Computed properties of SrH2CaO2BrCl (Cm)

This crystal was built from SrH2PbO2Br2 (Cm) by replacing 50% of the Br by Cl in an ordered pattern, then replacing Pb by Ca.

Method
Structure relaxed by r2SCAN in our DFT code. Also run on that structure: G0W0@PBEsol (VASP). Relaxed separately: PBEsol (our DFT code).

Computing times, on virtual CPUs of a shared AMD EPYC server
Method | k-points | One run
r2SCAN (our DFT code) | 7×7×4 | 59 s on 1 CPU
PBEsol (our DFT code) | 7×7×4 | 50 s on 1 CPU
r2SCAN (our DFT code, second run) | 7×7×4 | 32 s on 1 CPU
rMGGAC (VASP) | 7×7×4 | not given
HSE06 (our DFT code) | 4×4×2 | 45 s on 1 CPU
DD-r2SCANH (our DFT code) | 4×4×2 | 83 s on 1 CPU
G0W0@PBEsol (VASP) | 4×4×3 | not given
evGW0@r2SCAN (VASP) | 3×3×3 | not given
G0W0+BSE (VASP) | 7×7×4 | not given
One run is the wall time to compute the 8-atom cell from scratch, at fixed geometry with those k-points, plus any analysis of its bands, orbitals and charges, which differs between methods. One run of DD-r2SCANH (our DFT code) leaves out the run for its permittivity. The time of a method with +BSE in its name includes its semilocal bands and screening, but not the run whose gap it borrows.

An atom moved by 2.1 Å as the cell relaxed, so its bonds may not be those that it was built with. The cell's proportions changed by 81% as it relaxed. The G0W0@PBEsol gap is rough, as its basis and k-mesh aren't fully converged. The formation energy's elemental references include the Br2 molecule.

Properties
Property | Method and value
Band gap (eV) | r2SCAN gives 5.30, G0W0@PBEsol gives 6.95, PBEsol gives 4.55
Formation energy (eV/atom) | r2SCAN gives −2.285, PBEsol gives −2.144
Volume per atom (Å³) | r2SCAN gives 18.49, PBEsol gives 17.96
Mean static permittivity | r2SCAN gives 7.0, PBEsol gives 7.7

In r2SCAN the gap is direct; the valence edge is mainly Br p and O p. The self-consistent evGW0@r2SCAN in the program VASP gives a band gap of 7.61 eV. Excitons were added by the Bethe-Salpeter equation (G0W0+BSE, in VASP), on PBEsol bands moved rigidly to the gap of G0W0@PBEsol. In tests, such excitons' binding energies lay up to 35% above those of published calculations. The ions are held still. In a polar crystal their screening weakens the real binding, at times severalfold if it is well under 1 eV. The equation's k-mesh and limited bands can put its refractive index 5% off, or 10% near the absorption edge. Too narrow a borrowed gap puts the excitons too low by as much, and an index too high. In G0W0+BSE, the lowest direct exciton's binding energy is 0.67 eV, the lowest bright exciton's energy is 6.28 eV and the mean refractive index at 589 nm is 1.75. The binding energy counts from the smallest direct gap, and that exciton is bright.

Stability
At 0 K, r2SCAN finds no imaginary vibration at the zone centre.

Structure
data_SrH2CaO2BrCl
_symmetry_space_group_name_H-M 'Cm'
_symmetry_Int_Tables_number 8
_cell_length_a 10.662
_cell_length_b 4.135
_cell_length_c 7.005
_cell_angle_alpha 90
_cell_angle_beta 106.7
_cell_angle_gamma 90
loop_
_atom_site_label
_atom_site_fract_x
_atom_site_fract_y
_atom_site_fract_z
H1 0.884 0 0.7492
H2 0.7727 0 0.9933
O1 0.6805 0 0.9814
O2 0.9781 0 0.7797
Cl1 0.4435 0 0.2361
Br1 0.2257 0 0.5859
Sr1 0.1273 0 0.1259
Ca1 0.5316 0 0.6679